Relaxed structures: MnFe6Ga6

One point defect at a time was put into MnFe6Ga6: Ga vacancy (6-fold site); Mn-on-Ga antisite (6-fold site). The perfect cell has 26 atoms. Its lattice was held, and the atoms relaxed.

MnFe6Ga6 (Immm), spin-polarized, relaxed in PBEsol:
{"group": "Immm", "cell": {"a": 4.89, "b": 8.245, "c": 8.463}, "sites": [["Fe", "4h", 0, 0.2524, 0.5], ["Fe", "8k", 0.25, 0.25, 0.25], ["Ga", "4g", 0, 0.3111, 0], ["Ga", "4i", 0, 0, 0.3346], ["Ga", "4j", 0, 0.5, 0.332], ["Mn", "2a", 0, 0, 0]]}

A neutral Ga vacancy (6-fold site) in MnFe6Ga6 (Immm), 26-atom cell, spin-polarized, relaxed in PBEsol:
25
Lattice="-2.445 4.1227 -4.2317 2.445 -4.1227 -4.2317 -7.3351 -4.1227 4.2317" pbc="T T T"
Fe -4.887 -2.095 -4.253
Fe 0.002 -2.046 -4.278
Ga -2.425 -1.851 -4.328
Ga -2.465 1.851 -4.328
Mn -6.238 -4.112 -3.627
Mn -3.542 -4.133 -3.627
Ga 0 -4.123 -2.904
Ga -4.85 0.011 -2.823
Ga -0.04 -0.011 -2.823
Fe -6.1 -2.063 -2.179
Fe -3.662 -2.089 -2.186
Fe -1.252 -2.099 -2.192
Fe 1.232 -2.078 -2.184
Fe -3.638 2.099 -2.192
Ga -7.335 0 -1.613
Ga -2.445 0 -1.453
Ga -7.301 -4.102 -1.334
Ga -2.479 -4.144 -1.334
Ga -4.905 -5.954 -0.081
Ga -4.875 -2.291 -0.081
Fe -2.447 -2.076 -0.046
Fe -7.338 -2.028 -0.021
Fe -8.563 -2.034 2.045
Fe -3.677 -2.045 2.048
Fe -6.126 -2.059 2.053

A neutral Mn-on-Ga antisite (6-fold site) in MnFe6Ga6 (Immm), 26-atom cell, spin-polarized, relaxed in PBEsol:
26
Lattice="-2.445 4.1227 -4.2317 2.445 -4.1227 -4.2317 -7.3351 -4.1227 4.2317" pbc="T T T"
Ga -2.449 -1.744 -4.264
Ga -2.441 1.744 -4.264
Fe -4.903 -2.074 -4.206
Fe 0.01 -2.086 -4.25
Ga 0 -4.123 -2.821
Ga -4.877 0.029 -2.838
Ga -0.013 -0.029 -2.838
Mn -4.89 -4.123 -2.525
Fe -6.127 -2.009 -2.155
Fe -1.228 -2.071 -2.137
Fe -3.674 -2.026 -2.144
Fe -1.216 2.026 -2.144
Fe -3.662 2.071 -2.137
Ga -7.297 -4.116 -1.441
Ga -2.483 -4.129 -1.441
Ga -2.445 0 -1.434
Ga -7.335 0 -1.258
Ga -4.889 -5.442 -0.083
Ga -4.891 -2.804 -0.083
Fe -7.322 -2.049 0.026
Fe -2.455 -2.037 -0.018
Mn -4.847 -7.951 0.069
Mn -4.933 -0.295 0.069
Fe -6.091 -6.184 2.077
Fe -6.098 -2.114 2.076
Fe -3.689 -2.061 2.077
